Relaxed structures: C2H12F6N6Ti

Hydrostatic pressure was applied to C2H12F6N6Ti. The atoms and the lattice relaxed at each pressure.

C2H12F6N6Ti (C2/m), relaxed in r2SCAN+D3(BJ):
{"group": "C2/m", "cell": {"a": 12.836, "b": 7.343, "c": 5.962, "beta": 114.77}, "sites": [["C", "4i", 0.2263, 0, 0.2757], ["F", "4i", 0.1598, 0.5, 0.1754], ["F", "8j", 0.0137, 0.3191, 0.7925], ["H", "8j", 0.0795, 0.1183, 0.2602], ["H", "8j", 0.1445, 0.3414, 0.7301], ["H", "8j", 0.2361, 0.2763, 0.2581], ["N", "4i", 0.1226, 0, 0.2757], ["N", "8j", 0.2214, 0.3431, 0.7206], ["Ti", "2b", 0, 0.5, 0]]}

C2H12F6N6Ti (C2/m), relaxed in HSE06+D3(BJ):
{"group": "C2/m", "cell": {"a": 12.77, "b": 7.319, "c": 6.2, "beta": 114.12}, "sites": [["C", "4i", 0.2258, 0, 0.2761], ["F", "4i", 0.1585, 0.5, 0.1744], ["F", "8j", 0.0169, 0.3194, 0.804], ["H", "8j", 0.0785, 0.1183, 0.2606], ["H", "8j", 0.1455, 0.3412, 0.7345], ["H", "8j", 0.2355, 0.2767, 0.2581], ["N", "4i", 0.1222, 0, 0.278], ["N", "8j", 0.2219, 0.343, 0.7213], ["Ti", "2b", 0, 0.5, 0]]}

C2H12F6N6Ti (C2/m), at 2 GPa, relaxed in r2SCAN+D3(BJ) (doubtful: two programs disagree under rVV10):
{"group": "C2/m", "cell": {"a": 12.774, "b": 7.25, "c": 5.574, "beta": 115.11}, "sites": [["C", "4i", 0.227, 0, 0.273], ["F", "4i", 0.1611, 0.5, 0.1723], ["F", "8j", 0.0092, 0.3172, 0.7736], ["H", "8j", 0.08, 0.1197, 0.2599], ["H", "8j", 0.1414, 0.3392, 0.7233], ["H", "8j", 0.2372, 0.2796, 0.2564], ["N", "4i", 0.1223, 0, 0.2694], ["N", "8j", 0.2203, 0.3413, 0.7217], ["Ti", "2b", 0, 0.5, 0]]}

C2H12F6N6Ti (C2/m), at 2 GPa, relaxed in rVV10 (doubtful: two programs disagree under rVV10):
{"group": "C2/m", "cell": {"a": 12.85, "b": 7.278, "c": 5.634, "beta": 115.05}, "sites": [["C", "4i", 0.2279, 0, 0.273], ["F", "4i", 0.1621, 0.5, 0.1725], ["F", "8j", 0.0091, 0.3158, 0.7726], ["H", "8j", 0.0802, 0.1201, 0.2594], ["H", "8j", 0.1398, 0.338, 0.7215], ["H", "8j", 0.2381, 0.2811, 0.2556], ["N", "4i", 0.1225, 0, 0.2671], ["N", "8j", 0.219, 0.3404, 0.7203], ["Ti", "2b", 0, 0.5, 0]]}

C2H12F6N6Ti (C2/m), at 2 GPa, relaxed in HSE06+D3(BJ):
{"group": "C2/m", "cell": {"a": 12.714, "b": 7.236, "c": 5.692, "beta": 114.66}, "sites": [["C", "4i", 0.2266, 0, 0.2743], ["F", "4i", 0.1603, 0.5, 0.1726], ["F", "8j", 0.011, 0.3178, 0.7805], ["H", "8j", 0.0793, 0.1197, 0.2622], ["H", "8j", 0.1422, 0.3391, 0.7258], ["H", "8j", 0.2368, 0.2796, 0.2575], ["N", "4i", 0.1222, 0, 0.2732], ["N", "8j", 0.2208, 0.3415, 0.722], ["Ti", "2b", 0, 0.5, 0]]}

C2H12F6N6Ti (C2/m), at 4 GPa, relaxed in r2SCAN+D3(BJ) (doubtful: two programs disagree under rVV10):
{"group": "C2/m", "cell": {"a": 12.348, "b": 7.375, "c": 5.374, "beta": 115.35}, "sites": [["C", "4i", 0.2174, 0.5, 0.7718], ["F", "4i", 0.1662, 0, 0.6762], ["F", "8j", 0.0096, 0.1797, 0.2665], ["H", "8j", 0.0689, 0.3821, 0.7737], ["H", "8j", 0.1488, 0.1572, 0.237], ["H", "8j", 0.2292, 0.2247, 0.7573], ["N", "4i", 0.1129, 0.5, 0.7877], ["N", "8j", 0.2297, 0.1555, 0.2324], ["Ti", "2c", 0, 0, 0.5]]}

C2H12F6N6Ti (C2/m), at 4 GPa, relaxed in rVV10 (doubtful: two programs disagree under rVV10):
{"group": "C2/m", "cell": {"a": 12.746, "b": 7.219, "c": 5.442, "beta": 115.2}, "sites": [["C", "4i", 0.2272, 0, 0.1835], ["F", "4i", 0.1631, 0.5, 0.1532], ["F", "8j", 0.008, 0.3144, 0.2515], ["H", "8j", 0.0791, 0.121, 0.8976], ["H", "8j", 0.1393, 0.3368, 0.5577], ["H", "8j", 0.2377, 0.2831, 0.221], ["N", "4i", 0.1213, 0, 0.977], ["N", "8j", 0.2194, 0.3394, 0.7165], ["Ti", "2b", 0, 0.5, 0]]}

C2H12F6N6Ti (C2/m), at 4 GPa, relaxed in HSE06+D3(BJ):
{"group": "C2/m", "cell": {"a": 12.312, "b": 7.353, "c": 5.445, "beta": 114.81}, "sites": [["C", "4i", 0.2171, 0.5, 0.7721], ["F", "4i", 0.1652, 0, 0.6762], ["F", "8j", 0.011, 0.1793, 0.2713], ["H", "8j", 0.0683, 0.3819, 0.7739], ["H", "8j", 0.1491, 0.1575, 0.2373], ["H", "8j", 0.2289, 0.2243, 0.7575], ["N", "4i", 0.1123, 0.5, 0.7866], ["N", "8j", 0.23, 0.1555, 0.2321], ["Ti", "2c", 0, 0, 0.5]]}

C2H12F6N6Ti (C2/m), at 8 GPa, relaxed in r2SCAN+D3(BJ):
{"group": "C2/m", "cell": {"a": 10.195, "b": 7.981, "c": 5.365, "beta": 116.96}, "sites": [["C", "4i", 0.1698, 0.5, 0.7663], ["F", "4i", 0.2022, 0, 0.6719], ["F", "8j", 0.001, 0.1638, 0.2531], ["H", "8j", 0.0052, 0.3915, 0.2226], ["H", "8j", 0.1714, 0.1459, 0.2516], ["H", "8j", 0.1888, 0.2485, 0.7776], ["N", "4i", 0.0495, 0.5, 0.8024], ["N", "8j", 0.2291, 0.3565, 0.7458], ["Ti", "2c", 0, 0, 0.5]]}

C2H12F6N6Ti (C2/m), at 8 GPa, relaxed in rVV10:
{"group": "C2/m", "cell": {"a": 10.245, "b": 8.035, "c": 5.411, "beta": 117.04}, "sites": [["C", "4i", 0.1697, 0.5, 0.7662], ["F", "4i", 0.2038, 0, 0.6729], ["F", "8j", 0.0009, 0.1645, 0.2514], ["H", "8j", 0.0061, 0.3913, 0.2231], ["H", "8j", 0.1701, 0.1461, 0.2494], ["H", "8j", 0.19, 0.2479, 0.7798], ["N", "4i", 0.0491, 0.5, 0.8025], ["N", "8j", 0.2292, 0.3563, 0.7451], ["Ti", "2c", 0, 0, 0.5]]}

C2H12F6N6Ti (C2/m), at 8 GPa, relaxed in HSE06+D3(BJ):
{"group": "C2/m", "cell": {"a": 10.157, "b": 7.985, "c": 5.418, "beta": 116.72}, "sites": [["C", "4i", 0.1696, 0.5, 0.768], ["F", "4i", 0.2016, 0, 0.6728], ["F", "8j", 0.0032, 0.1631, 0.2582], ["H", "8j", 0.0064, 0.3915, 0.2241], ["H", "8j", 0.1707, 0.1452, 0.2484], ["H", "8j", 0.1887, 0.249, 0.7785], ["N", "4i", 0.048, 0.5, 0.7995], ["N", "8j", 0.2299, 0.3572, 0.7506], ["Ti", "2c", 0, 0, 0.5]]}
